CaIn2PbI5Br (P1)

This crystal was modelled from CaIn2PbBr6 (R3) by replacing 83.3% of the Br by I in an ordered pattern.

How was it computed?
Our DFT code relaxed the cell in r2SCAN, with our DFT code's soft PAW datasets, plane waves to 500 eV, Gaussian smearing of 0.02 eV. A copy was also relaxed with the hybrid HSE06 (our DFT code) and PBEsol (our DFT code).

Computing times, on virtual CPUs of a shared AMD EPYC server
Method | k-points | One run
r2SCAN (our DFT code) | 4×4×4 | 2.1 min on 2 CPUs
PBEsol (our DFT code) | 4×4×4 | 2.1 min on 1 CPU
DD-r2SCANH (VASP) | 2×2×2 | not given
HSE06 (our DFT code) | 2×2×2 | 1.8 min on 1 CPU
One run is the wall time to compute the 10-atom cell from scratch, at fixed geometry with those k-points, plus any analysis of its bands, orbitals and charges, which differs between methods. One run of DD-r2SCANH (VASP) leaves out the run for its permittivity. Semilocal runs correct the energies, forces and stresses of HSE06 (our DFT code) for a coarse k-mesh, and a single run's time leaves them out.

Spin-orbit coupling is left out of the properties listed below, though the crystal holds I and Pb. The formation energy's elemental references include the Br2 molecule and the I2 molecule. The HSE06 k-mesh is coarse, which can put its gap about 0.05 eV off.

Where are the atoms?
data_CaIn2PbI5Br
_symmetry_space_group_name_H-M 'P1'
_symmetry_Int_Tables_number 1
_cell_length_a 8.322
_cell_length_b 8.412
_cell_length_c 8.513
_cell_angle_alpha 92.4
_cell_angle_beta 117.45
_cell_angle_gamma 118.59
loop_
_atom_site_label
_atom_site_fract_x
_atom_site_fract_y
_atom_site_fract_z
Ca1 0.9923 0.9835 0.9849
I1 0.4877 0.1364 0.2074
I2 0.8861 0.7409 0.2316
I3 0.0822 0.3495 0.2178
I4 0.4978 0.8533 0.7415
I5 0.0778 0.2143 0.7188
Br1 0.8545 0.6529 0.7162
In1 0.5854 0.7927 0.3873
In2 0.6073 0.3097 0.8861
Pb1 0.9929 0.4987 0.5044

What does the calculation predict?
Property | Method and value
Band gap (eV) | r2SCAN gives 2.88, HSE06 gives 3.25, PBEsol gives 2.32
Formation energy (eV/atom) | r2SCAN gives −1.150, HSE06 gives −1.058, PBEsol gives −1.019
Volume per atom (Å³) | r2SCAN gives 43.72, HSE06 gives 44.33, PBEsol gives 41.50
Mean static permittivity | r2SCAN gives 16.2, PBEsol gives 14.1

In r2SCAN the gap is indirect; the valence edge is mainly I p and In s.

What is known of its stability?
At 0 K, r2SCAN finds no imaginary vibration at the zone centre.